Computed properties of InGa3Al2P6 (C2)

The starting structure is that of GaAlP2 (P-4m2), with 1/3 of the Al replaced by In in one ordered arrangement.

r2SCAN: meta-GGA DFT (our DFT code), gave the structure
HSE06@PBE: hybrid DFT (GPAW), at the r2SCAN geometry
PBEsol: plane-wave DFT (our DFT code), relaxed for itself

Computing times, on virtual CPUs of a shared Intel Xeon (Granite Rapids) server
Method | k-points | One run
r2SCAN (our DFT code) | 5×5×3 | 4.1 min on 1 CPU
PBEsol (our DFT code) | 5×5×3 | 2.7 min on 1 CPU
r2SCAN+D3(BJ)-ATM (our DFT code) | 5×5×3 | 73 s on 1 CPU
HSE06@PBE (GPAW) | 3×3×2 | not given
One run is the wall time to compute the 12-atom cell from scratch, at fixed geometry with those k-points, plus any analysis of its bands, orbitals and charges, which differs between methods.

The formation energy's elemental references include orthorhombic P. The hardness isn't simulated, but is estimated as 0.151 times the shear modulus, by Teter's empirical rule. In tests on known covalent crystals, that was typically within 20% of the measured hardness, and at times 50% off. It leaves out the hardening of real samples by alloying, dopants and other defects.

Band gap (eV): r2SCAN gives 1.88, HSE06@PBE gives 2.27, PBEsol gives 1.46
Formation energy (eV/atom): r2SCAN gives −0.562, PBEsol gives −0.421
Volume per atom (Å³): r2SCAN gives 21.20, PBEsol gives 21.03
Mean static permittivity: r2SCAN gives 11.0, PBEsol gives 12.2
Bulk modulus (GPa): PBEsol gives 82
Vickers hardness estimate (GPa): PBEsol gives 7.0

In r2SCAN the gap is nearly direct; the valence edge is mainly P p.

At 0 K, r2SCAN finds no imaginary vibration at the zone centre.

Monoclinic, C2 (No. 5), with a = 12.383 Å, b = 5.531 Å, c = 7.834 Å, β = 108.5°
Al 4c (0.3313, 0.001, 0.162)
P 4c (0.1666, 0.753, 0.082), 4c (0.3249, 0.233, 0.412), 4c (0.0014, 0.264, 0.762)
Ga 2a (0, 0.002, 0), 4c (0.1669, 0.499, 0.329)
In 2b (0, 0.999, 1/2)